Relaxed structures: As2Te5

In As2Te5, every As atom was replaced by P or Bi. Each began in the structure of As2Te5, and the atoms and the lattice relaxed within its symmetry.

As2Te5 (C2/m), relaxed in HSE06+D3(BJ) (our DFT code):
{"group": "C2/m", "cell": {"a": 13.739, "b": 3.967, "c": 9.257, "beta": 127.73}, "sites": [["As", "4i", 0.204, 0.5, 0.8501], ["Te", "2a", 0, 0, 0], ["Te", "4i", 0.0262, 0.5, 0.2586], ["Te", "4i", 0.177, 0, 0.6378]]}

As2Te5 (C2/m), relaxed in LDA (CP2K):
{"group": "C2/m", "cell": {"a": 13.805, "b": 4.069, "c": 9.235, "beta": 127.92}, "sites": [["As", "4i", 0.206, 0.5, 0.8513], ["Te", "2a", 0, 0, 0], ["Te", "4i", 0.03, 0.5, 0.2637], ["Te", "4i", 0.1757, 0, 0.6347]]}

P2Te5 (C2/m), relaxed in rVV10 (our DFT code):
{"group": "C2/m", "cell": {"a": 14.132, "b": 4.033, "c": 8.476, "beta": 116.54}, "sites": [["P", "4i", 0.2169, 0.5, 0.8456], ["Te", "2a", 0, 0, 0], ["Te", "4i", 0.0151, 0.5, 0.7443], ["Te", "4i", 0.2166, 0, 0.6431]]}

P2Te5 (C2/m), relaxed in HSE06+D3(BJ) (our DFT code):
{"group": "C2/m", "cell": {"a": 13.602, "b": 3.862, "c": 8.047, "beta": 118.57}, "sites": [["P", "4i", 0.2249, 0.5, 0.8612], ["Te", "2a", 0, 0, 0], ["Te", "4i", 0.0172, 0.5, 0.7413], ["Te", "4i", 0.2209, 0, 0.6476]]}

P2Te5 (C2/m), relaxed in LDA (CP2K):
{"group": "C2/m", "cell": {"a": 13.606, "b": 3.953, "c": 8.03, "beta": 117.97}, "sites": [["P", "4i", 0.229, 0.5, 0.8664], ["Te", "2a", 0, 0, 0], ["Te", "4i", 0.0177, 0.5, 0.7396], ["Te", "4i", 0.2203, 0, 0.6421]]}

Bi2Te5 (C2/m), relaxed in r2SCAN+D3(BJ) (our DFT code):
{"group": "C2/m", "cell": {"a": 14.623, "b": 4.262, "c": 9.707, "beta": 124.54}, "sites": [["Bi", "4i", 0.2091, 0.5, 0.8269], ["Te", "2a", 0, 0, 0], ["Te", "4i", 0.0184, 0.5, 0.2384], ["Te", "4i", 0.1685, 0, 0.5953]]}

Bi2Te5 (C2/m), relaxed in HSE06+D3(BJ) (our DFT code):
{"group": "C2/m", "cell": {"a": 14.37, "b": 4.202, "c": 9.524, "beta": 127.68}, "sites": [["Bi", "4i", 0.2125, 0.5, 0.8305], ["Te", "2a", 0, 0, 0], ["Te", "4i", 0.0237, 0.5, 0.2454], ["Te", "4i", 0.1623, 0, 0.5849]]}

Bi2Te5 (C2/m), relaxed in LDA (CP2K):
{"group": "C2/m", "cell": {"a": 14.249, "b": 4.331, "c": 9.507, "beta": 127.36}, "sites": [["Bi", "4i", 0.2035, 0.5, 0.8304], ["Te", "2a", 0, 0, 0], ["Te", "4i", 0.0397, 0.5, 0.2583], ["Te", "4i", 0.1601, 0, 0.5877]]}

P2Te5 (C2/m), held on the lattice of As2Te5, relaxed in r2SCAN+D3(BJ) (our DFT code):
{"group": "C2/m", "cell": {"a": 14.011, "b": 4.005, "c": 9.482, "beta": 123.58}, "sites": [["P", "4i", 0.2021, 0.5, 0.854], ["Te", "2a", 0, 0, 0], ["Te", "4i", 0.0074, 0.5, 0.2404], ["Te", "4i", 0.1895, 0, 0.6701]]}

P2Te5 (C2/m), held on the lattice of As2Te5, relaxed in rVV10 (our DFT code):
{"group": "C2/m", "cell": {"a": 14.251, "b": 4.135, "c": 9.605, "beta": 126.24}, "sites": [["P", "4i", 0.1923, 0.5, 0.8402], ["Te", "2a", 0, 0, 0], ["Te", "4i", 0.0227, 0.5, 0.2542], ["Te", "4i", 0.1777, 0, 0.6549]]}

P2Te5 (C2/m), held on the lattice of As2Te5, relaxed in HSE06+D3(BJ) (our DFT code):
{"group": "C2/m", "cell": {"a": 13.739, "b": 3.968, "c": 9.258, "beta": 127.76}, "sites": [["P", "4i", 0.2048, 0.5, 0.858], ["Te", "2a", 0, 0, 0], ["Te", "4i", 0.0159, 0.5, 0.2512], ["Te", "4i", 0.1825, 0, 0.6614]]}

P2Te5 (C2/m), held on the lattice of As2Te5, relaxed in LDA (CP2K):
{"group": "C2/m", "cell": {"a": 13.792, "b": 4.07, "c": 9.229, "beta": 127.87}, "sites": [["P", "4i", 0.2049, 0.5, 0.8556], ["Te", "2a", 0, 0, 0], ["Te", "4i", 0.0208, 0.5, 0.2574], ["Te", "4i", 0.1806, 0, 0.6562]]}
